Relaxed structures: InGa3Sb4

One point defect at a time was put into InGa3Sb4: Ga-on-In antisite; Sb vacancy (site 4 of 4). The perfect cell has 32 atoms. Its lattice was held, and the atoms relaxed.

A neutral Ga-on-In antisite in InGa3Sb4 (P3m1), 32-atom cell, relaxed in r2SCAN (VASP):
{"group": "P3m1", "cell": {"a": 8.794, "c": 14.544}, "sites": [["Ga", "1b", "1/3", "2/3", 0.2504], ["Ga", "1b", "1/3", "2/3", 0.7497], ["Ga", "1c", "2/3", "1/3", 0.0073], ["Ga", "1c", "2/3", "1/3", 0.4921], ["Ga", "3d", 0.1677, 0.3353, 0.4967], ["Ga", "3d", 0.168, 0.3359, 0.0039], ["Ga", "3d", 0.3318, 0.1659, 0.2504], ["In", "3d", 0.3342, 0.1671, 0.7519], ["Sb", "1b", "1/3", "2/3", 0.4341], ["Sb", "1b", "1/3", "2/3", 0.9368], ["Sb", "1c", "2/3", "1/3", 0.1915], ["Sb", "1c", "2/3", "1/3", 0.675], ["Sb", "3d", 0.1673, 0.3346, 0.1886], ["Sb", "3d", 0.1727, 0.3454, 0.6808], ["Sb", "3d", 0.3314, 0.1657, 0.4351], ["Sb", "3d", 0.334, 0.167, 0.9466]]}

A neutral Ga-on-In antisite in InGa3Sb4 (P3m1), 32-atom cell, relaxed in PBEsol (VASP):
{"group": "P3m1", "cell": {"a": 8.764, "c": 14.455}, "sites": [["Ga", "1a", 0, 0, 0.2498], ["Ga", "1a", 0, 0, 0.7501], ["Ga", "1b", "1/3", "2/3", 0.0076], ["Ga", "1b", "1/3", "2/3", 0.4917], ["Ga", "3d", 0.3305, 0.1653, 0.0039], ["Ga", "3d", 0.3313, 0.1657, 0.4961], ["Ga", "3d", 0.5008, 0.0015, 0.2499], ["In", "3d", 0.0006, 0.5003, 0.7523], ["Sb", "1a", 0, 0, 0.434], ["Sb", "1a", 0, 0, 0.9371], ["Sb", "1b", "1/3", "2/3", 0.1921], ["Sb", "1b", "1/3", "2/3", 0.6751], ["Sb", "3d", 0.0007, 0.5003, 0.9471], ["Sb", "3d", 0.3213, 0.1607, 0.6807], ["Sb", "3d", 0.3321, 0.166, 0.1889], ["Sb", "3d", 0.501, 0.002, 0.4351]]}

A neutral Sb vacancy (site 4 of 4) in InGa3Sb4 (P3m1), 32-atom cell, relaxed in r2SCAN (VASP):
{"group": "P3m1", "cell": {"a": 8.794, "c": 14.544}, "sites": [["Ga", "1a", 0, 0, 0.0108], ["Ga", "1a", 0, 0, 0.4631], ["Ga", "1c", "2/3", "1/3", 0.2506], ["Ga", "3d", 0.1678, 0.3357, 0.251], ["Ga", "3d", 0.5004, 0.0007, 0.0025], ["Ga", "3d", 0.5038, 0.0076, 0.5042], ["In", "1c", "2/3", "1/3", 0.7445], ["In", "3d", 0.1343, 0.2686, 0.7462], ["Sb", "1a", 0, 0, 0.1944], ["Sb", "1c", "2/3", "1/3", 0.4351], ["Sb", "1c", "2/3", "1/3", 0.9428], ["Sb", "3d", 0.0142, 0.5071, 0.6855], ["Sb", "3d", 0.1647, 0.3293, 0.9443], ["Sb", "3d", 0.172, 0.344, 0.4377], ["Sb", "3d", 0.5003, 0.0007, 0.189]]}

A neutral Sb vacancy (site 4 of 4) in InGa3Sb4 (P3m1), 32-atom cell, relaxed in PBEsol (VASP):
{"group": "P3m1", "cell": {"a": 8.764, "c": 14.455}, "sites": [["Ga", "1a", 0, 0, 0.0122], ["Ga", "1a", 0, 0, 0.4616], ["Ga", "1c", "2/3", "1/3", 0.2499], ["Ga", "3d", 0.1681, 0.3363, 0.2521], ["Ga", "3d", 0.5002, 0.0004, 0.0015], ["Ga", "3d", 0.5039, 0.0079, 0.5052], ["In", "1c", "2/3", "1/3", 0.7425], ["In", "3d", 0.1303, 0.2607, 0.7446], ["Sb", "1a", 0, 0, 0.1962], ["Sb", "1c", "2/3", "1/3", 0.435], ["Sb", "1c", "2/3", "1/3", 0.9413], ["Sb", "3d", 0.0179, 0.509, 0.6872], ["Sb", "3d", 0.164, 0.328, 0.9433], ["Sb", "3d", 0.1727, 0.3454, 0.4389], ["Sb", "3d", 0.5, 0, 0.1886]]}
